Relaxed structures: LuIn2GaO6

One point defect at a time was put into LuIn2GaO6: Ga vacancy; In-on-Ga antisite; Lu interstitial. The perfect cell has 40 atoms. Its lattice was held, and the atoms relaxed.

A neutral Ga vacancy in LuIn2GaO6 (R3), 40-atom cell, spin-polarized, relaxed in PBE:
{"group": "R3", "cell": {"a": 10.928, "c": 14.602}, "sites": [["Ga", "9b", 0.0003, 0.5, 0.1478], ["In", "3a", 0, 0, 0.3534], ["In", "3a", 0, 0, 0.8543], ["In", "9b", 0.0035, 0.5018, 0.8562], ["In", "9b", 0.0057, 0.5044, 0.3598], ["Lu", "3a", 0, 0, 0.6387], ["Lu", "9b", 0.0043, 0.4988, 0.6405], ["O", "9b", 0.0083, 0.848, 0.2623], ["O", "9b", 0.016, 0.672, 0.0871], ["O", "9b", 0.0184, 0.196, 0.0837], ["O", "9b", 0.0242, 0.835, 0.5766], ["O", "9b", 0.0264, 0.3342, 0.5753], ["O", "9b", 0.1517, 0.482, 0.0833], ["O", "9b", 0.1623, 0.0188, 0.7492], ["O", "9b", 0.1673, 0.6901, 0.5796]]}

A neutral In-on-Ga antisite in LuIn2GaO6 (R3), 40-atom cell, relaxed in PBE:
{"group": "R3", "cell": {"a": 10.928, "c": 14.602}, "sites": [["Ga", "9b", 0.1666, 0.8323, 0.482], ["In", "3a", 0, 0, 0.1467], ["In", "3a", 0, 0, 0.364], ["In", "3a", 0, 0, 0.8565], ["In", "9b", 0.0041, 0.5024, 0.3598], ["In", "9b", 0.1681, 0.3386, 0.1899], ["Lu", "3a", 0, 0, 0.6425], ["Lu", "9b", 0.1666, 0.3345, 0.9748], ["O", "9b", 0.0066, 0.8552, 0.2512], ["O", "9b", 0.0174, 0.6717, 0.086], ["O", "9b", 0.0185, 0.1838, 0.0825], ["O", "9b", 0.026, 0.336, 0.5773], ["O", "9b", 0.0262, 0.8374, 0.5783], ["O", "9b", 0.1526, 0.4833, 0.0853], ["O", "9b", 0.1626, 0.0169, 0.7507], ["O", "9b", 0.1649, 0.6886, 0.5792]]}

A neutral Lu interstitial in LuIn2GaO6 (R3), 40-atom cell, relaxed in PBE:
{"group": "R3", "cell": {"a": 10.928, "c": 14.602}, "sites": [["Ga", "3a", 0, 0, 0.6982], ["Ga", "9b", 0.0014, 0.5008, 0.6439], ["In", "3a", 0, 0, 0.3327], ["In", "3a", 0, 0, 0.8899], ["In", "9b", 0.0027, 0.4993, 0.3527], ["In", "9b", 0.0131, 0.5066, 0.8562], ["Lu", "3a", 0, 0, 0.1281], ["Lu", "3a", 0, 0, 0.5252], ["Lu", "9b", 0.168, 0.3435, 0.4703], ["O", "9b", 0.0114, 0.6727, 0.5896], ["O", "9b", 0.0196, 0.1975, 0.5721], ["O", "9b", 0.0267, 0.8347, 0.0719], ["O", "9b", 0.028, 0.8663, 0.7717], ["O", "9b", 0.0298, 0.3415, 0.0686], ["O", "9b", 0.1519, 0.4787, 0.5873], ["O", "9b", 0.168, 0.0305, 0.239], ["O", "9b", 0.172, 0.1585, 0.4197]]}
